Ba3In2Bi3Sb (Cm)

This crystal was modelled from Ba3In2Bi4 (C2/m) by replacing 25% of the Bi by Sb in an ordered pattern.

Structure relaxed by r2SCAN in the program VASP. Relaxed separately: PBEsol (VASP) and the machine-learned potential MACE-MPA-0.

Computing times, on virtual CPUs of a shared AMD EPYC server
Method | k-points | One run
r2SCAN (VASP) | 7×5×7 | 5.1 min on 16 CPUs
PBEsol (VASP) | 7×5×7 | 3.4 min on 12 CPUs
MACE-MPA-0 | n/a | under 1 s on 1 CPU
One run is the wall time to compute the 9-atom cell from scratch, at fixed geometry with those k-points, plus any analysis of its bands, orbitals and charges, which differs between methods.

The density of states is a broadened average over interpolated bands, and can be 20% or more from the value at the Fermi level itself.

The crystal is monoclinic (Cm). Its primitive cell in POSCAR format:
Ba3In2Bi3Sb
1.0
0 4.8877 0
8.3832 0 0.0107
-2.8299 -2.4438 -8.4858
In Ba Sb Bi
2 3 1 3
Direct
0.3311 0.0179 0.6622
0.6667 0.9929 0.3334
0.0008 0.9985 0.0016
0.1332 0.5595 0.2665
0.8658 0.4331 0.7316
0.2146 0.2088 0.4293
0.7861 0.7937 0.5723
0.4833 0.2943 0.9665
0.5183 0.7013 0.0367

Property | Method and value
Formation energy (eV/atom) | r2SCAN gives −0.845, PBEsol gives −0.687, MACE-MPA-0 gives −0.670
Volume per atom (Å³) | r2SCAN gives 38.62, PBEsol gives 36.70, MACE-MPA-0 gives 38.63
Bulk modulus (GPa) | MACE-MPA-0 gives 24
Density of states within 0.4 eV of E_F (states/eV per atom) | r2SCAN gives 0.22, PBEsol gives 0.30

It has no band gap in r2SCAN.

At 0 K, MACE-MPA-0 finds no imaginary vibration in a supercell of 36 atoms.